Relaxed structures: Cd4ZnS3Se2

Films of Cd4ZnS3Se2 with (010) faces were cut to different thicknesses. Each has the bulk's composition, and bare surfaces. Indices refer to the conventional cell of the ordered crystal (Cm). The in-plane lattice was held at the bulk's, and all atoms relaxed.

The (010) surface of Cd4ZnS3Se2 (Cm), 4.1 Å film, relaxed in HSE06:
20
Lattice="12.5191 0.0047 0 -2.7617 9.8401 0 0 0 15.0508" pbc="T T F"
Se -1.179 9.257 6.046
S 9.832 5.29 6.319
Se 4.575 7.415 6.282
S 2.947 3.456 6.431
S 8.575 1.285 6.564
Cd -0.909 6.863 6.998
Cd 3.223 1.098 7.143
Cd 10.218 3.028 7.233
Cd 4.677 5.017 7.277
Zn 6.136 8.975 7.25
Cd 12.318 0.099 7.773
Zn 1.258 4.052 7.8
Cd 2.578 7.946 7.818
Cd 8.102 6.021 7.907
Cd 6.732 1.946 8.052
S 0.935 6.203 8.487
S 7.825 8.378 8.62
S 4.954 0.368 8.732
Se -0.303 2.492 8.769
Se 6.462 4.339 9.005

The (010) surface of Cd4ZnS3Se2 (Cm), 4.1 Å film, relaxed in PBEsol:
20
Lattice="12.3901 -0.0001 0 -2.7369 9.7358 0 0 0 15.0508" pbc="T T F"
Se -1.166 9.153 6.044
S 9.729 5.229 6.303
Se 4.53 7.341 6.273
S 2.91 3.421 6.42
S 8.488 1.261 6.537
Cd -0.902 6.786 7.031
Cd 3.186 1.087 7.167
Cd 10.109 2.99 7.246
Cd 4.625 4.967 7.293
Zn 6.073 8.878 7.262
Cd 12.189 0.099 7.758
Zn 1.246 4.01 7.789
Cd 2.546 7.858 7.804
Cd 8.012 5.955 7.884
Cd 6.661 1.919 8.02
S 0.925 6.129 8.514
S 7.737 8.289 8.631
S 4.903 0.361 8.748
Se -0.297 2.473 8.778
Se 6.397 4.285 9.006

The (010) surface of Cd4ZnS3Se2 (Cm), 4.1 Å film, relaxed in r2SCAN:
20
Lattice="12.4941 0.0041 0 -2.7566 9.8211 0 0 0 15.0508" pbc="T T F"
Se -1.171 9.232 6.041
S 9.811 5.277 6.306
Se 4.582 7.406 6.279
S 2.932 3.455 6.429
S 8.568 1.271 6.552
Cd -0.91 6.845 7.02
Cd 3.204 1.1 7.163
Cd 10.197 3.023 7.248
Cd 4.661 5.013 7.295
Zn 6.125 8.96 7.256
Cd 12.286 0.105 7.755
Zn 1.256 4.047 7.795
Cd 2.571 7.931 7.802
Cd 8.073 6.013 7.888
Cd 6.715 1.937 8.031
S 0.943 6.179 8.499
S 7.801 8.367 8.622
S 4.942 0.364 8.745
Se -0.287 2.494 8.772
Se 6.454 4.323 9.01

The (010) surface of Cd4ZnS3Se2 (Cm), 6.2 Å film, relaxed in HSE06:
30
Lattice="12.5191 0.0047 0 -2.7617 9.8401 0 0 0 17.1016" pbc="T T F"
Se -1.381 9.271 6.22
Se 4.316 7.55 6.26
S 8.467 1.28 6.41
S 9.787 5.381 6.368
S 2.703 3.532 6.5
Cd 3.204 1.137 6.83
Cd 10.197 2.992 6.807
Cd 4.617 5.059 6.803
Cd -0.796 6.835 6.828
Zn 6.131 8.957 6.954
S 4.929 0.471 8.551
Cd 7.148 1.749 8.551
Se -0.42 2.486 8.551
Zn 1.635 3.949 8.551
Se 6.426 4.317 8.551
Cd 8.562 5.893 8.551
S 0.947 6.247 8.551
Cd 2.969 7.874 8.551
S 7.698 8.351 8.551
Cd -2.614 9.721 8.551
Zn 6.131 8.957 10.148
Cd 3.204 1.137 10.272
Cd 10.197 2.992 10.294
Cd 4.617 5.059 10.298
Cd -0.796 6.835 10.274
S 2.703 3.532 10.602
S 8.467 1.28 10.691
S 9.787 5.381 10.734
Se 4.316 7.55 10.842
Se -1.381 9.271 10.881

The (010) surface of Cd4ZnS3Se2 (Cm), 6.2 Å film, relaxed in PBEsol:
30
Lattice="12.3901 -0.0001 0 -2.7369 9.7358 0 0 0 17.1016" pbc="T T F"
Se -1.383 9.174 6.221
Se 4.273 7.477 6.264
S 8.372 1.254 6.406
S 9.67 5.329 6.364
S 2.654 3.501 6.505
Cd 3.154 1.128 6.883
Cd 10.07 2.964 6.863
Cd 4.557 5.009 6.861
Cd -0.801 6.767 6.884
Zn 6.061 8.861 7.003
S 4.893 0.451 8.551
Cd 7.099 1.704 8.551
Se -0.397 2.462 8.551
Zn 1.634 3.903 8.551
Se 6.383 4.252 8.551
Cd 8.496 5.826 8.551
S 0.958 6.171 8.551
Cd 2.966 7.776 8.551
S 7.634 8.256 8.551
Cd -2.565 9.611 8.551
Zn 6.061 8.861 10.099
Cd 3.154 1.128 10.218
Cd 10.07 2.964 10.239
Cd 4.557 5.009 10.24
Cd -0.801 6.767 10.218
S 2.654 3.501 10.596
S 8.372 1.254 10.696
S 9.67 5.329 10.738
Se 4.273 7.477 10.838
Se -1.383 9.174 10.881

The (010) surface of Cd4ZnS3Se2 (Cm), 6.2 Å film, relaxed in r2SCAN:
30
Lattice="12.4941 0.0041 0 -2.7566 9.8211 0 0 0 17.1016" pbc="T T F"
Se -1.388 9.251 6.215
Se 4.32 7.543 6.258
S 8.455 1.264 6.404
S 9.761 5.374 6.36
S 2.683 3.536 6.504
Cd 10.168 2.988 6.832
Cd 4.603 5.055 6.831
Cd -0.797 6.822 6.85
Cd 3.179 1.141 6.852
Zn 6.112 8.942 6.977
S 4.921 0.464 8.551
Cd 7.147 1.726 8.551
Se -0.401 2.487 8.551
Zn 1.64 3.943 8.551
Se 6.429 4.295 8.551
Cd 8.555 5.885 8.551
S 0.963 6.226 8.551
Cd 2.981 7.855 8.551
S 7.678 8.336 8.551
Cd -2.602 9.697 8.551
Zn 6.112 8.942 10.125
Cd 3.179 1.141 10.25
Cd 10.168 2.988 10.269
Cd 4.603 5.055 10.271
Cd -0.797 6.822 10.252
S 2.683 3.536 10.597
S 8.455 1.264 10.698
S 9.761 5.374 10.742
Se 4.32 7.543 10.844
Se -1.388 9.251 10.887

The (010) surface of Cd4ZnS3Se2 (Cm), 8.2 Å film, relaxed in HSE06:
40
Lattice="12.5191 0.0047 0 -2.7617 9.8401 0 0 0 19.1524" pbc="T T F"
Se -1.331 9.272 6.118
Se 4.349 7.526 6.188
S 9.758 5.404 6.309
S 8.497 1.272 6.375
S 2.7 3.52 6.52
Cd 10.146 3.043 6.899
Cd 4.579 5.071 6.933
Cd -0.862 6.858 6.926
Cd 3.173 1.136 6.967
Zn 6.078 8.96 7.043
Cd 2.867 7.869 8.339
Cd -2.736 9.775 8.278
Cd 7.102 1.784 8.393
Cd 8.445 5.953 8.376
Zn 1.554 3.969 8.473
S 4.93 0.472 8.615
Se -0.483 2.52 8.613
Se 6.376 4.323 8.65
S 0.887 6.245 8.595
S 7.645 8.392 8.624
S 2.766 3.47 10.528
S 9.809 5.394 10.537
Se 4.395 7.443 10.54
Se -1.264 9.24 10.503
S 8.527 1.327 10.557
Zn 6.433 8.891 10.68
Cd 3.566 1.03 10.776
Cd 10.508 2.952 10.813
Cd -0.538 6.702 10.76
Cd 4.904 4.857 10.874
Zn 1.199 4.037 12.109
Cd 12.22 0.153 12.219
Cd 6.779 1.94 12.227
Cd 8.051 6.058 12.185
Cd 2.505 7.96 12.254
S 7.579 8.443 12.632
S 4.879 0.482 12.843
S 0.856 6.19 12.777
Se -0.529 2.603 12.965
Se 6.31 4.355 13.034

The (010) surface of Cd4ZnS3Se2 (Cm), 8.2 Å film, relaxed in PBEsol:
40
Lattice="12.3901 -0.0001 0 -2.7369 9.7358 0 0 0 19.1524" pbc="T T F"
Se -1.322 9.17 6.129
Se 4.306 7.451 6.202
S 9.645 5.349 6.322
S 8.412 1.248 6.375
S 2.655 3.49 6.536
Cd 3.116 1.129 7.035
Cd 10.02 3.015 6.971
Cd 4.514 5.027 7.009
Cd -0.873 6.791 7.005
Zn 6.001 8.867 7.097
Cd 2.846 7.777 8.346
Cd -2.705 9.665 8.28
Cd 7.044 1.749 8.39
Cd 8.366 5.889 8.388
Zn 1.549 3.925 8.487
S 4.889 0.46 8.633
Se -0.463 2.493 8.634
S 0.888 6.169 8.623
S 7.565 8.301 8.645
Se 6.321 4.263 8.677
S 8.451 1.301 10.529
S 2.738 3.433 10.507
S 9.715 5.327 10.52
Se 4.364 7.361 10.518
Se -1.242 9.131 10.475
Zn 6.376 8.793 10.666
Cd 3.539 1.022 10.764
Cd 10.409 2.909 10.807
Cd -0.519 6.617 10.762
Cd 4.859 4.797 10.873
Cd 12.077 0.159 12.143
Cd 6.691 1.923 12.148
Zn 1.175 3.999 12.055
Cd 7.943 5.996 12.117
Cd 2.456 7.882 12.182
S 7.482 8.357 12.616
S 4.819 0.481 12.83
S 0.848 6.116 12.777
Se -0.521 2.583 12.95
Se 6.241 4.302 13.023

The (010) surface of Cd4ZnS3Se2 (Cm), 8.2 Å film, relaxed in r2SCAN:
40
Lattice="12.4941 0.0041 0 -2.7566 9.8211 0 0 0 19.1524" pbc="T T F"
Se -1.328 9.25 6.111
Se 4.356 7.516 6.188
S 9.731 5.396 6.304
S 8.492 1.256 6.367
S 2.682 3.523 6.532
Cd 10.113 3.042 6.934
Cd 3.145 1.139 7.002
Cd 4.56 5.071 6.978
Cd -0.871 6.847 6.962
Zn 6.058 8.946 7.066
Cd 2.87 7.852 8.336
Cd -2.732 9.753 8.268
Cd 7.1 1.767 8.386
Cd 8.427 5.947 8.374
Zn 1.555 3.962 8.48
S 4.924 0.469 8.625
Se -0.468 2.518 8.622
S 0.897 6.223 8.606
S 7.621 8.381 8.632
Se 6.372 4.302 8.668
S 8.522 1.314 10.546
S 2.752 3.468 10.521
S 9.793 5.381 10.527
Se 4.401 7.431 10.531
Se -1.253 9.21 10.485
Zn 6.423 8.874 10.672
Cd 3.558 1.034 10.779
Cd 10.495 2.943 10.816
Cd -0.525 6.675 10.767
Cd 4.893 4.845 10.884
Zn 1.19 4.033 12.087
Cd 12.185 0.163 12.175
Cd 6.754 1.938 12.19
Cd 8.013 6.052 12.151
Cd 2.488 7.951 12.219
S 7.551 8.436 12.621
S 4.862 0.484 12.849
S 0.866 6.165 12.786
Se -0.513 2.604 12.964
Se 6.297 4.341 13.041
